Relaxed structures: GeSi3C4

Films of GeSi3C4 with (010) faces were cut to different thicknesses. Each has the bulk's composition, and bare surfaces. Indices refer to the conventional cell of the ordered crystal (Cm). The in-plane lattice was held at the bulk's, and all atoms relaxed.

GeSi3C4 (Cm), relaxed in PBE (GPAW):
{"group": "Cm", "cell": {"a": 9.89, "b": 2.863, "c": 6.686, "beta": 105.95}, "sites": [["C", "2a", 0.1113, 0.5, 0.8928], ["C", "2a", 0.1258, 0.5, 0.125], ["C", "2a", 0.1803, 0, 0.2294], ["C", "2a", 0.3407, 0.5, 0.644], ["Ge", "2a", 0.4163, 0, 0.2167], ["Si", "2a", 0.043, 0, 0.7135], ["Si", "2a", 0.2279, 0, 0.5226], ["Si", "2a", 0.3047, 0.5, 0.906]]}

The (010) surface of GeSi3C4 (Cm), 4.3 Å film, relaxed in PBE (GPAW):
24
Lattice="6.6878 0.0104 0 -2.7337 9.5034 0 0 0 15.8588" pbc="T T F"
Si -1.069 6.637 5.411
Ge 4.872 1.703 5.651
C -1.814 8.169 6.419
Si 2.394 2.467 6.471
C 0.383 6.184 6.481
C 4.085 3.154 6.698
Si 0.851 4.336 6.733
C 3.657 8.058 6.886
C 1.641 1.398 7.929
Si -0.284 1.644 7.929
C 4.711 3.435 7.929
C -0.475 3.592 7.929
Ge -1.482 5.697 7.929
Si 0.971 7.24 7.929
C 2.759 7.842 7.929
Si -0.861 9.013 7.929
C 3.657 8.058 8.973
Si 0.851 4.336 9.126
C 4.085 3.154 9.16
Si 2.394 2.467 9.388
C 0.383 6.184 9.377
C -1.814 8.169 9.44
Ge 4.872 1.703 10.208
Si -1.069 6.637 10.447

The (010) surface of GeSi3C4 (Cm), 5.7 Å film, relaxed in PBE (GPAW):
32
Lattice="6.6878 0.0104 0 -2.7337 9.5034 0 0 0 17.2882" pbc="T T F"
Ge 5.518 2.435 5.476
Si -1.319 6.423 6.103
C 0.411 6 6.331
C -1.788 8.261 6.269
Si 0.413 4.129 6.443
C 3.712 8.183 6.818
Si 2.406 2.914 6.91
C 4.231 3.211 6.931
Ge 3.707 5.341 7.608
Si 1.013 7.156 7.647
Si -0.677 9.001 7.721
Si -0.023 1.627 7.79
C 2.82 7.886 7.785
C 1.911 1.435 7.945
C 4.89 3.361 8.178
C -0.303 3.493 8.159
C 3.524 8.113 9.11
C -1.67 8.245 9.129
C 0.544 6.187 9.343
C 4.187 3.134 9.503
Si -1.389 6.379 9.498
Si 2.38 2.405 9.641
Si 0.689 4.249 9.568
Ge 5.074 0.589 9.68
Si 1.039 7.666 10.378
C 2.864 7.963 10.357
C 5.079 3.432 10.471
Si -0.954 8.881 10.846
C 1.778 1.249 10.957
C -0.421 3.509 11.019
Si 0.048 1.671 11.185
Ge 4.151 7.187 11.812

The (010) surface of GeSi3C4 (Cm), 7.1 Å film, relaxed in PBE (GPAW):
40
Lattice="6.6878 0.0104 0 -2.7337 9.5034 0 0 0 18.7175" pbc="T T F"
Ge 5.517 2.674 5.163
Si -1.309 6.473 6.126
Si 0.474 4.235 6.267
C 0.437 6.11 6.325
C -1.947 8.227 6.422
Si 2.516 2.842 6.647
C 4.324 3.237 6.805
C 3.58 8.091 7.036
Si 0.066 1.723 7.343
Ge 3.67 5.291 7.432
C 1.962 1.411 7.757
Si 0.9 7.195 7.767
Si -0.842 8.981 7.804
C -0.217 3.535 7.938
C 2.678 7.894 8.008
C 4.999 3.347 8.063
Ge 5.647 0.932 9.359
Si 2.475 2.419 9.359
C 4.384 2.894 9.359
Si 0.76 4.214 9.359
C 0.47 6.191 9.359
Si -1.479 6.351 9.359
C -1.846 8.318 9.359
C 3.278 8.29 9.359
C 4.999 3.347 10.655
C 2.678 7.894 10.709
C -0.217 3.535 10.779
Si -0.842 8.981 10.913
C 1.962 1.411 10.961
Si 0.9 7.195 10.95
Ge 3.67 5.291 11.285
Si 0.066 1.723 11.375
C 3.58 8.091 11.681
C 4.324 3.237 11.913
Si 2.516 2.842 12.071
C -1.947 8.227 12.295
C 0.437 6.11 12.392
Si 0.474 4.235 12.45
Si -1.309 6.473 12.591
Ge 5.517 2.674 13.555
